Relaxed structures: CsOs2O6

One point defect at a time was put into CsOs2O6: Cs vacancy; Os vacancy; Cs interstitial. The perfect cell has 36 atoms. Its lattice was held, and the atoms relaxed.

CsOs2O6 (Fd-3m), relaxed in PBEsol (VASP):
{"group": "Fd-3m", "origin": 2, "cell": {"a": 10.173}, "sites": [["Cs", "8b", 0.125, 0.125, 0.625], ["O", "48f", 0.0644, 0.375, 0.375], ["Os", "16c", 0, 0, 0]]}

A neutral Cs vacancy in CsOs2O6 (Fd-3m), 36-atom cell, relaxed in PBEsol (VASP):
{"group": "P-4m2", "cell": {"a": 7.194, "c": 10.173}, "sites": [["Cs", "1c", 0.5, 0.5, 0.5], ["Cs", "2g", 0, 0.5, 0.7615], ["O", "2e", 0, 0, 0.3278], ["O", "2f", 0.5, 0.5, 0.1837], ["O", "2g", 0, 0.5, 0.0556], ["O", "2g", 0, 0.5, 0.4495], ["O", "4h", 0.3094, 0.3094, 0], ["O", "4i", 0.1973, 0.1973, 0.5], ["O", "8l", 0.1851, 0.3162, 0.2511], ["Os", "4j", 0, 0.2513, 0.377], ["Os", "4k", 0.2485, 0.5, 0.1239]]}

A neutral Os vacancy in CsOs2O6 (Fd-3m), 36-atom cell, relaxed in PBEsol (VASP):
{"group": "P2/m", "cell": {"a": 7.194, "b": 7.194, "c": 10.173, "beta": 90.0}, "sites": [["Cs", "2m", 0.2333, 0, 0.8524], ["Cs", "2n", 0.2439, 0.5, 0.6166], ["O", "2m", 0.2577, 0, 0.1835], ["O", "2m", 0.2648, 0, 0.5492], ["O", "2n", 0.2458, 0.5, 0.9349], ["O", "2n", 0.2589, 0.5, 0.3231], ["O", "4o", 0.0573, 0.3113, 0.1243], ["O", "4o", 0.0701, 0.1998, 0.3617], ["O", "4o", 0.4251, 0.3192, 0.1263], ["O", "4o", 0.4502, 0.1965, 0.3721], ["Os", "1b", 0, 0.5, 0], ["Os", "1e", 0.5, 0.5, 0], ["Os", "1g", 0.5, 0, 0.5], ["Os", "4o", 0.253, 0.2473, 0.2538]]}

A neutral Cs interstitial in CsOs2O6 (Fd-3m), 36-atom cell, relaxed in PBEsol (VASP):
37
Lattice="0 -5.0867 -5.0867 0 -5.0867 5.0867 -10.1734 0 0" pbc="T T T"
Os -1.194 -6.351 -3.75
O -10.135 -5.07 -3.066
O -4.513 -7.588 -2.573
O -7.611 -4.531 -2.598
Cs -7.594 -7.641 -2.507
O -2.431 -5.579 -2.466
O -5.161 -5.158 -2.057
Cs -2.1 -2.102 -1.881
Os -3.795 -6.312 -1.315
Os -6.392 -3.879 -1.296
O -2.471 -7.57 -0.792
O -7.669 -2.591 -0.699
Cs -5.699 -0.617 -0.39
O -10.138 -8.213 -0.031
O -5.116 -6.86 -0.049
O -7.108 -5.076 0.008
Cs -0.007 -5.128 -0.007
O -3.153 -5.046 -0.027
O -5.091 -3.31 -0.026
O -10.158 -1.973 0.011
O -7.605 -7.64 0.656
O -2.527 -2.507 0.818
Os -8.895 -8.899 1.25
Cs -3.79 -8.859 1.158
Os -6.382 -6.328 1.261
Os -3.809 -3.82 1.295
O -5.083 -5.092 1.992
O -9.58 -7.622 2.496
O -7.64 -5.631 2.536
O -0.427 -2.556 2.526
O -5.712 -7.595 2.574
O -2.538 -4.493 2.561
O -0.018 -5.122 3.026
Os -8.929 -6.383 3.787
Os -1.199 -3.792 3.769
O -8.382 -5.09 5.05
O -1.762 -5.087 5.08
